Relaxed structures: GeBi4Se7

In GeBi4Se7, every Bi atom was replaced by Sc or Ga. Each began in the structure of GeBi4Se7, and the atoms and the lattice relaxed within its symmetry.

GeBi4Se7 (P-3m1), relaxed in rev-vdW-DF2 (VASP):
{"group": "P-3m1", "cell": {"a": 4.141, "c": 22.491}, "sites": [["Bi", "2d", "1/3", "2/3", 0.1569], ["Bi", "2d", "1/3", "2/3", 0.4134], ["Ge", "1a", 0, 0, 0], ["Se", "1b", 0, 0, 0.5], ["Se", "2c", 0, 0, 0.2278], ["Se", "2d", "1/3", "2/3", 0.6575], ["Se", "2d", "1/3", "2/3", 0.9306]]}

GeSc4Se7 (P-3m1), relaxed in rev-vdW-DF2 (VASP):
{"group": "P-3m1", "cell": {"a": 3.872, "c": 22.006}, "sites": [["Ge", "1a", 0, 0, 0], ["Sc", "2d", "1/3", "2/3", 0.1575], ["Sc", "2d", "1/3", "2/3", 0.4198], ["Se", "1b", 0, 0, 0.5], ["Se", "2c", 0, 0, 0.2185], ["Se", "2d", "1/3", "2/3", 0.6415], ["Se", "2d", "1/3", "2/3", 0.9234]]}

GeGa4Se7 (P-3m1), unstable to distortion according to a learned potential, relaxed in rev-vdW-DF2 (VASP):
{"group": "P-3m1", "cell": {"a": 3.774, "c": 21.451}, "sites": [["Ga", "2d", "1/3", "2/3", 0.1624], ["Ga", "2d", "1/3", "2/3", 0.4177], ["Ge", "1a", 0, 0, 0], ["Se", "1b", 0, 0, 0.5], ["Se", "2c", 0, 0, 0.2197], ["Se", "2d", "1/3", "2/3", 0.641], ["Se", "2d", "1/3", "2/3", 0.9231]]}
